Relaxed structures: MgTe

Biaxial strain was applied to MgTe in the (0001) plane. Positive strain is tensile. The atoms and the rest of the lattice relaxed, so that the only stress is the imposed one.

MgTe (P63mc), relaxed in r2SCAN (VASP):
{"group": "P6_3mc", "cell": {"a": 4.573, "c": 7.451}, "sites": [["Mg", "2b", "1/3", "2/3", 0.9969], ["Te", "2b", "1/3", "2/3", 0.3731]]}

MgTe (P63mc), relaxed in WC (GPAW):
{"group": "P6_3mc", "cell": {"a": 4.56, "c": 7.408}, "sites": [["Mg", "2b", "1/3", "2/3", 0.9966], ["Te", "2b", "1/3", "2/3", 0.3734]]}

MgTe (P63mc), relaxed in HSE12s (VASP):
{"group": "P6_3mc", "cell": {"a": 4.565, "c": 7.427}, "sites": [["Mg", "2b", "1/3", "2/3", 0.9967], ["Te", "2b", "1/3", "2/3", 0.3733]]}

MgTe (P63mc), -1.5% biaxial strain in the (0001) plane, relaxed in r2SCAN (VASP):
{"group": "P6_3mc", "cell": {"a": 4.504, "c": 7.542}, "sites": [["Mg", "2b", "1/3", "2/3", 0.9996], ["Te", "2b", "1/3", "2/3", 0.3704]]}

MgTe (P63mc), -1.5% biaxial strain in the (0001) plane, relaxed in WC (GPAW):
{"group": "P6_3mc", "cell": {"a": 4.492, "c": 7.512}, "sites": [["Mg", "2b", "1/3", "2/3", 0.9996], ["Te", "2b", "1/3", "2/3", 0.3704]]}

MgTe (P63mc), -1.5% biaxial strain in the (0001) plane, relaxed in HSE06 (VASP):
{"group": "P6_3mc", "cell": {"a": 4.505, "c": 7.531}, "sites": [["Mg", "2b", "1/3", "2/3", 0.9994], ["Te", "2b", "1/3", "2/3", 0.3706]]}

MgTe (P63mc), -1.5% biaxial strain in the (0001) plane, relaxed in HSE12s (VASP):
{"group": "P6_3mc", "cell": {"a": 4.497, "c": 7.524}, "sites": [["Mg", "2b", "1/3", "2/3", 0.9995], ["Te", "2b", "1/3", "2/3", 0.3705]]}

MgTe (P63mc), -0.75% biaxial strain in the (0001) plane, relaxed in r2SCAN (VASP):
{"group": "P6_3mc", "cell": {"a": 4.539, "c": 7.495}, "sites": [["Mg", "2b", "1/3", "2/3", 0.9982], ["Te", "2b", "1/3", "2/3", 0.3718]]}

MgTe (P63mc), -0.75% biaxial strain in the (0001) plane, relaxed in PBEsol (VASP):
{"group": "P6_3mc", "cell": {"a": 4.528, "c": 7.465}, "sites": [["Mg", "2b", "1/3", "2/3", 0.9981], ["Te", "2b", "1/3", "2/3", 0.3719]]}

MgTe (P63mc), -0.75% biaxial strain in the (0001) plane, relaxed in WC (GPAW):
{"group": "P6_3mc", "cell": {"a": 4.526, "c": 7.46}, "sites": [["Mg", "2b", "1/3", "2/3", 0.9981], ["Te", "2b", "1/3", "2/3", 0.3719]]}

MgTe (P63mc), -0.75% biaxial strain in the (0001) plane, relaxed in HSE06 (VASP):
{"group": "P6_3mc", "cell": {"a": 4.539, "c": 7.487}, "sites": [["Mg", "2b", "1/3", "2/3", 0.9981], ["Te", "2b", "1/3", "2/3", 0.3719]]}

MgTe (P63mc), -0.75% biaxial strain in the (0001) plane, relaxed in HSE12s (VASP):
{"group": "P6_3mc", "cell": {"a": 4.531, "c": 7.474}, "sites": [["Mg", "2b", "1/3", "2/3", 0.9981], ["Te", "2b", "1/3", "2/3", 0.3719]]}

MgTe (P63mc), +0.75% biaxial strain in the (0001) plane, relaxed in r2SCAN (VASP):
{"group": "P6_3mc", "cell": {"a": 4.607, "c": 7.406}, "sites": [["Mg", "2b", "1/3", "2/3", 0.9956], ["Te", "2b", "1/3", "2/3", 0.3744]]}

MgTe (P63mc), +0.75% biaxial strain in the (0001) plane, relaxed in PBEsol (VASP):
{"group": "P6_3mc", "cell": {"a": 4.596, "c": 7.362}, "sites": [["Mg", "2b", "1/3", "2/3", 0.9951], ["Te", "2b", "1/3", "2/3", 0.3749]]}

MgTe (P63mc), +0.75% biaxial strain in the (0001) plane, relaxed in WC (GPAW):
{"group": "P6_3mc", "cell": {"a": 4.594, "c": 7.355}, "sites": [["Mg", "2b", "1/3", "2/3", 0.995], ["Te", "2b", "1/3", "2/3", 0.375]]}

MgTe (P63mc), +0.75% biaxial strain in the (0001) plane, relaxed in HSE06 (VASP):
{"group": "P6_3mc", "cell": {"a": 4.607, "c": 7.393}, "sites": [["Mg", "2b", "1/3", "2/3", 0.9954], ["Te", "2b", "1/3", "2/3", 0.3746]]}

MgTe (P63mc), +0.75% biaxial strain in the (0001) plane, relaxed in HSE12s (VASP):
{"group": "P6_3mc", "cell": {"a": 4.599, "c": 7.381}, "sites": [["Mg", "2b", "1/3", "2/3", 0.9954], ["Te", "2b", "1/3", "2/3", 0.3746]]}

MgTe (P63mc), +1.5% biaxial strain in the (0001) plane, relaxed in r2SCAN (VASP):
{"group": "P6_3mc", "cell": {"a": 4.641, "c": 7.36}, "sites": [["Mg", "2b", "1/3", "2/3", 0.9943], ["Te", "2b", "1/3", "2/3", 0.3757]]}

MgTe (P63mc), +1.5% biaxial strain in the (0001) plane, relaxed in PBEsol (VASP):
{"group": "P6_3mc", "cell": {"a": 4.631, "c": 7.309}, "sites": [["Mg", "2b", "1/3", "2/3", 0.9936], ["Te", "2b", "1/3", "2/3", 0.3764]]}

MgTe (P63mc), +1.5% biaxial strain in the (0001) plane, relaxed in WC (GPAW):
{"group": "P6_3mc", "cell": {"a": 4.628, "c": 7.301}, "sites": [["Mg", "2b", "1/3", "2/3", 0.9934], ["Te", "2b", "1/3", "2/3", 0.3766]]}

MgTe (P63mc), +1.5% biaxial strain in the (0001) plane, relaxed in HSE06 (VASP):
{"group": "P6_3mc", "cell": {"a": 4.642, "c": 7.345}, "sites": [["Mg", "2b", "1/3", "2/3", 0.9941], ["Te", "2b", "1/3", "2/3", 0.3759]]}

MgTe (P63mc), +1.5% biaxial strain in the (0001) plane, relaxed in HSE12s (VASP):
{"group": "P6_3mc", "cell": {"a": 4.634, "c": 7.335}, "sites": [["Mg", "2b", "1/3", "2/3", 0.9941], ["Te", "2b", "1/3", "2/3", 0.3759]]}

MgTe (P63mc), +1.5% biaxial strain in the (0001) plane, other dimensions held, relaxed in r2SCAN (VASP):
{"group": "P6_3mc", "cell": {"a": 4.641, "c": 7.451}, "sites": [["Mg", "2b", "1/3", "2/3", 0.9956], ["Te", "2b", "1/3", "2/3", 0.3744]]}

MgTe (P63mc), +1.5% biaxial strain in the (0001) plane, other dimensions held, relaxed in PBEsol (VASP):
{"group": "P6_3mc", "cell": {"a": 4.631, "c": 7.414}, "sites": [["Mg", "2b", "1/3", "2/3", 0.9951], ["Te", "2b", "1/3", "2/3", 0.3749]]}

MgTe (P63mc), +1.5% biaxial strain in the (0001) plane, other dimensions held, relaxed in WC (GPAW):
{"group": "P6_3mc", "cell": {"a": 4.628, "c": 7.408}, "sites": [["Mg", "2b", "1/3", "2/3", 0.9951], ["Te", "2b", "1/3", "2/3", 0.3749]]}

MgTe (P63mc), +1.5% biaxial strain in the (0001) plane, other dimensions held, relaxed in HSE06 (VASP):
{"group": "P6_3mc", "cell": {"a": 4.642, "c": 7.439}, "sites": [["Mg", "2b", "1/3", "2/3", 0.9954], ["Te", "2b", "1/3", "2/3", 0.3746]]}

MgTe (P63mc), +1.5% biaxial strain in the (0001) plane, other dimensions held, relaxed in HSE12s (VASP):
{"group": "P6_3mc", "cell": {"a": 4.634, "c": 7.427}, "sites": [["Mg", "2b", "1/3", "2/3", 0.9954], ["Te", "2b", "1/3", "2/3", 0.3746]]}
